Relaxed structures: Ta5Nb2C7

The amount of N in Ta5Nb2C7 was varied, by putting it in place of one C atom (site 2 of 4) in cells of 28 and 14 atoms. In each cell the atoms and the lattice relaxed.

N substituting for C (site 2 of 4) in Ta5Nb2C7 (C2/m), 7.14% N, relaxed in PBEsol (VASP):
28
Lattice="-4.9696 2.2214 -0.0037 4.9696 6.6642 0.0014 0.9895 4.4446 -6.9486" pbc="T T T"
Ta -0.492 8.9 -6.463
C 4.454 8.886 -6.453
Ta 4.451 11.097 -6.465
C -0.52 6.667 -6.441
C 1.483 4.445 -5.454
Nb 1.492 6.654 -5.456
C 1.488 8.887 -5.468
Nb 1.515 11.119 -5.455
C -1.483 4.448 -4.457
Ta -1.468 6.664 -4.502
C -1.485 8.882 -4.463
Ta 3.478 8.888 -4.468
C -4.468 4.45 -3.473
Ta 0.446 4.456 -3.485
C 0.494 6.66 -3.47
Ta 0.489 8.875 -3.494
Ta -2.481 4.382 -2.483
N 2.463 4.442 -2.492
Ta 2.48 6.726 -2.484
C 2.473 8.887 -2.488
Nb -0.498 2.234 -1.462
C -0.499 4.448 -1.495
Nb -0.44 6.652 -1.462
C 4.465 6.659 -1.492
Ta -3.489 2.218 -0.503
C -3.461 4.448 -0.507
Ta 1.455 4.446 -0.47
C 1.509 6.659 -0.509

N substituting for C (site 2 of 4) in Ta5Nb2C7 (C2/m), 14.3% N, relaxed in PBEsol (VASP):
14
Lattice="0 -4.4273 0 -4.9654 -2.2136 -0.0016 0.9908 0 -6.9534" pbc="T T T"
Ta -0.504 -4.427 -6.476
C -0.516 -2.214 -6.455
Nb -3.46 -4.427 -5.451
C -3.479 -2.214 -5.461
C -1.481 -4.427 -4.467
Ta -1.464 -2.214 -4.5
C -4.465 -4.427 -3.469
Ta 0.45 -4.427 -3.494
Ta -2.483 -4.427 -2.486
N -2.5 -2.214 -2.493
C -0.501 -4.427 -1.498
Nb -0.45 -2.214 -1.458
C -3.46 -4.427 -0.504
Ta -3.51 -2.214 -0.473
